Monoclinic Au4AlGa from first principles

This crystal was derived from Au2Al (Pnma) by making a 2 + 2 superlattice of Al and Ga (010) planes.

How was it computed?
Our DFT code relaxed the cell in r2SCAN, with our DFT code's soft PAW datasets, plane waves to 500 eV, Gaussian smearing of 0.1 eV. That geometry also served for the hybrid HSE12 (our DFT code). A copy was also relaxed with PBEsol (our DFT code) and the machine-learned potential PET-OMat-S.

Computing times, on virtual CPUs of a shared AMD EPYC server
Method | k-points | One run
r2SCAN (our DFT code) | 5×5×4 | 3.5 min on 2 CPUs
r2SCAN (VASP) | 5×5×4 | not given
PBEsol (our DFT code) | 5×5×4 | 1.9 min on 2 CPUs
HSE12 (our DFT code) | 5×5×4 | 2.5 min on 16 CPUs
HSE06 (our DFT code) | 5×5×4 | 2.1 min on 16 CPUs
PET-OMat-S | n/a | under 1 s on 1 CPU
One run is the wall time to compute the 24-atom cell from scratch, at fixed geometry with those k-points, plus any analysis of its bands, orbitals and charges, which differs between methods.

HSE12 tends to make a metal's bands too wide and its moments too large, so a GGA is often nearer to measurement. HSE12 is a refit of the screened hybrid HSE06, with more exact exchange. The density of states is a broadened average over interpolated bands, and can be 20% or more from the value at the Fermi level itself.

Where are the atoms?
Monoclinic, P21/c (No. 14), with a = 6.576 Å, b = 8.941 Å, c = 6.894 Å, β = 90.7°
Ga 4e (0.122, 0.281, 0.139)
Al 4e (0.626, 0.277, 0.143)
Au 4e (0.130, 0.883, 0.073), 4e (0.378, 0.377, 0.426), 4e (0.134, 0.574, 0.149), 4e (0.381, 0.069, 0.345)

What does the calculation predict?
Property | r2SCAN | PBEsol | PET-OMat-S | HSE12
Formation energy (eV/atom) | −0.207 | −0.254 | −0.239 | n/a
Volume per atom (Å³) | 16.89 | 16.47 | 17.37 | n/a
Bulk modulus (GPa) | n/a | n/a | 92 | n/a
Density of states within 0.4 eV of E_F (states/eV per atom) | 0.23 | 0.24 | n/a | 0.19

It has no band gap in r2SCAN. It has none in HSE12 or HSE06 either.

What is known of its stability?
At 0 K, PET-OMat-S finds no imaginary vibration at the zone centre.